Relaxed structures: MnCoPd3Ni3

In MnCoPd3Ni3, one Ni atom in 12 (next to 2 Co, 2 Mn, 6 Ni and 2 Pd) was replaced by Li or Zn. All runs used one cell of 32 atoms, in which the atoms and the lattice relaxed.

MnCoPd3Ni3 (P4mm), spin-polarized, relaxed in r2SCAN:
{"group": "P4mm", "cell": {"a": 3.74, "c": 7.321}, "sites": [["Co", "1a", 0, 0, 0.482], ["Mn", "1a", 0, 0, 0.0164], ["Ni", "1b", 0.5, 0.5, 0.0155], ["Ni", "2c", 0, 0.5, 0.2445], ["Pd", "1b", 0.5, 0.5, 0.4819], ["Pd", "2c", 0, 0.5, 0.7576]]}

Li substituting for Ni (next to 2 Co, 2 Mn, 6 Ni and 2 Pd) in MnCoPd3Ni3 (P4mm), 1 in 12, spin-polarized, relaxed in r2SCAN:
32
Lattice="0 -7.4659 0 -7.5356 0 0 3.7678 -3.7329 -7.3061" pbc="T T T"
Ni 1.884 -9.356 -7.186
Ni -1.884 -9.337 -7.207
Mn -3.728 -7.466 -7.185
Mn -0.04 -7.466 -7.185
Ni -1.884 -5.595 -7.207
Ni 1.884 -5.576 -7.186
Mn -3.77 -3.733 -7.203
Mn 0.003 -3.733 -7.203
Ni -3.735 -9.368 -5.509
Ni -0.032 -9.368 -5.509
Ni -1.884 -7.466 -5.501
Li 1.884 -7.466 -5.495
Ni -3.735 -5.564 -5.509
Ni -0.032 -5.564 -5.509
Ni -1.884 -3.733 -5.542
Ni 1.884 -3.733 -5.523
Pd -1.884 -9.365 -3.77
Pd 1.884 -9.299 -3.812
Co -3.73 -7.466 -3.774
Co -0.038 -7.466 -3.774
Pd -1.884 -5.567 -3.77
Pd 1.884 -5.633 -3.812
Co -3.781 -3.733 -3.783
Co 0.014 -3.733 -3.783
Pd -5.652 -7.466 -1.787
Pd -1.884 -7.466 -1.792
Pd -3.77 -5.596 -1.777
Pd 0.003 -5.596 -1.777
Pd -5.652 -3.733 -1.796
Pd -3.77 -1.87 -1.777
Pd 0.003 -1.87 -1.777
Pd -1.884 -3.733 -1.702

Li substituting for Ni (next to 2 Co, 2 Mn, 6 Ni and 2 Pd) in MnCoPd3Ni3 (P4mm), 1 in 12, spin-polarized, relaxed in PBEsol:
32
Lattice="0 -7.3888 0 -7.4475 0 0 3.7237 -3.6944 -7.2218" pbc="T T T"
Ni 1.862 -9.259 -7.095
Ni -1.862 -9.231 -7.12
Mn -3.694 -7.389 -7.104
Mn -0.03 -7.389 -7.104
Ni -1.862 -5.546 -7.12
Ni 1.862 -5.518 -7.095
Mn -3.725 -3.694 -7.118
Mn 0.001 -3.694 -7.118
Ni -1.862 -3.694 -5.465
Ni -3.689 -9.264 -5.444
Ni -0.035 -9.264 -5.444
Ni -1.862 -7.389 -5.426
Li 1.862 -7.389 -5.432
Ni -3.689 -5.514 -5.444
Ni -0.035 -5.514 -5.444
Ni 1.862 -3.694 -5.439
Pd 1.862 -9.199 -3.765
Pd 1.862 -5.579 -3.765
Co -3.733 -3.694 -3.75
Co 0.009 -3.694 -3.75
Pd -1.862 -9.264 -3.722
Co -3.684 -7.389 -3.734
Co -0.04 -7.389 -3.734
Pd -1.862 -5.513 -3.722
Pd -5.586 -7.389 -1.775
Pd -1.862 -7.389 -1.775
Pd -3.726 -5.539 -1.761
Pd 0.002 -5.539 -1.761
Pd -5.586 -3.694 -1.786
Pd -3.726 -1.85 -1.761
Pd 0.002 -1.85 -1.761
Pd -1.862 -3.694 -1.7

Li substituting for Ni (next to 2 Co, 2 Mn, 6 Ni and 2 Pd) in MnCoPd3Ni3 (P4mm), 1 in 12, spin-polarized, relaxed in r2SCAN+rVV10:
32
Lattice="0 -7.4367 0 -7.5045 0 0 3.7522 -3.7183 -7.2725" pbc="T T T"
Ni -1.876 -9.299 -7.174
Ni 1.876 -9.317 -7.152
Mn -3.717 -7.437 -7.15
Mn -0.035 -7.437 -7.15
Ni -1.876 -5.574 -7.174
Ni 1.876 -5.556 -7.152
Mn -3.755 -3.718 -7.169
Mn 0.002 -3.718 -7.169
Ni -3.72 -9.33 -5.484
Ni -0.032 -9.33 -5.484
Ni -1.876 -7.437 -5.477
Li 1.876 -7.437 -5.47
Ni -3.72 -5.544 -5.484
Ni -0.032 -5.544 -5.484
Ni -1.876 -3.718 -5.514
Ni 1.876 -3.718 -5.497
Pd -1.876 -9.326 -3.752
Pd 1.876 -9.262 -3.794
Co -3.716 -7.437 -3.758
Co -0.036 -7.437 -3.758
Pd 1.876 -5.611 -3.794
Pd -1.876 -5.547 -3.752
Co -3.766 -3.718 -3.764
Co 0.013 -3.718 -3.764
Pd -5.628 -7.437 -1.779
Pd -1.876 -7.437 -1.783
Pd -3.755 -5.574 -1.77
Pd 0.003 -5.574 -1.77
Pd -5.628 -3.718 -1.789
Pd -3.755 -1.863 -1.77
Pd 0.003 -1.863 -1.77
Pd -1.876 -3.718 -1.7

Zn substituting for Ni (next to 2 Co, 2 Mn, 6 Ni and 2 Pd) in MnCoPd3Ni3 (P4mm), 1 in 12, spin-polarized, relaxed in r2SCAN:
32
Lattice="0 -7.4569 0 -7.535 0 0 3.7675 -3.7284 -7.3391" pbc="T T T"
Ni -1.884 -9.328 -7.236
Ni 1.884 -9.327 -7.224
Mn -3.713 -7.457 -7.242
Mn -0.054 -7.457 -7.242
Ni -1.884 -5.586 -7.236
Ni 1.884 -5.587 -7.224
Mn -3.773 -3.728 -7.229
Mn 0.006 -3.728 -7.229
Ni -1.884 -3.728 -5.563
Ni 1.884 -3.728 -5.551
Ni -3.741 -9.344 -5.537
Ni -0.027 -9.344 -5.537
Ni -1.884 -7.457 -5.534
Zn 1.884 -7.457 -5.54
Ni -3.741 -5.57 -5.537
Ni -0.027 -5.57 -5.537
Pd -1.884 -9.341 -3.792
Pd 1.884 -9.308 -3.805
Co -3.728 -7.457 -3.775
Co -0.04 -7.457 -3.775
Pd -1.884 -5.573 -3.792
Pd 1.884 -5.606 -3.805
Co -3.771 -3.728 -3.801
Co 0.004 -3.728 -3.801
Pd -5.651 -7.457 -1.777
Pd -1.884 -7.457 -1.784
Pd -3.768 -5.591 -1.783
Pd 0 -5.591 -1.783
Pd -5.651 -3.728 -1.804
Pd -3.768 -1.866 -1.783
Pd 0 -1.866 -1.783
Pd -1.884 -3.728 -1.744

Zn substituting for Ni (next to 2 Co, 2 Mn, 6 Ni and 2 Pd) in MnCoPd3Ni3 (P4mm), 1 in 12, spin-polarized, relaxed in PBEsol:
32
Lattice="0 -7.3909 0 -7.4434 0 0 3.7217 -3.6955 -7.2509" pbc="T T T"
Mn -3.674 -7.391 -7.155
Mn -0.048 -7.391 -7.155
Ni -1.861 -9.239 -7.145
Ni 1.861 -9.246 -7.134
Ni -1.861 -5.543 -7.145
Ni 1.861 -5.535 -7.134
Mn -3.724 -3.695 -7.143
Mn 0.002 -3.695 -7.143
Ni -3.691 -9.258 -5.467
Ni -0.031 -9.258 -5.467
Ni -1.861 -7.391 -5.453
Zn 1.861 -7.391 -5.475
Ni -3.691 -5.524 -5.467
Ni -0.031 -5.524 -5.467
Ni -1.861 -3.695 -5.48
Ni 1.861 -3.695 -5.468
Pd 1.861 -9.229 -3.754
Pd 1.861 -5.552 -3.754
Co -3.72 -3.695 -3.768
Co -0.002 -3.695 -3.768
Pd -1.861 -9.256 -3.739
Co -3.68 -7.391 -3.736
Co -0.041 -7.391 -3.736
Pd -1.861 -5.526 -3.739
Pd -5.583 -7.391 -1.771
Pd -1.861 -7.391 -1.768
Pd -3.722 -5.542 -1.766
Pd 0 -5.542 -1.766
Pd -5.583 -3.695 -1.786
Pd -3.722 -1.849 -1.766
Pd 0 -1.849 -1.766
Pd -1.861 -3.695 -1.737

Zn substituting for Ni (next to 2 Co, 2 Mn, 6 Ni and 2 Pd) in MnCoPd3Ni3 (P4mm), 1 in 12, spin-polarized, relaxed in r2SCAN+rVV10:
32
Lattice="0 -7.428 0 -7.5029 0 0 3.7515 -3.714 -7.3066" pbc="T T T"
Ni -1.876 -9.291 -7.205
Ni 1.876 -9.29 -7.192
Mn -3.699 -7.428 -7.208
Mn -0.052 -7.428 -7.208
Ni -1.876 -5.565 -7.205
Ni 1.876 -5.566 -7.192
Mn -3.757 -3.714 -7.197
Mn 0.005 -3.714 -7.197
Ni -3.725 -9.307 -5.512
Ni -0.026 -9.307 -5.512
Ni -1.876 -7.428 -5.51
Zn 1.876 -7.428 -5.516
Ni -3.725 -5.549 -5.512
Ni -0.026 -5.549 -5.512
Ni -1.876 -3.714 -5.536
Ni 1.876 -3.714 -5.526
Pd -1.876 -9.304 -3.774
Pd 1.876 -9.273 -3.787
Co -3.713 -7.428 -3.759
Co -0.038 -7.428 -3.759
Pd -1.876 -5.552 -3.774
Pd 1.876 -5.583 -3.787
Co -3.755 -3.714 -3.783
Co 0.003 -3.714 -3.783
Pd -5.627 -7.428 -1.771
Pd -1.876 -7.428 -1.777
Pd -3.752 -5.57 -1.776
Pd 0 -5.57 -1.776
Pd -5.627 -3.714 -1.796
Pd -3.752 -1.858 -1.776
Pd 0 -1.858 -1.776
Pd -1.876 -3.714 -1.739
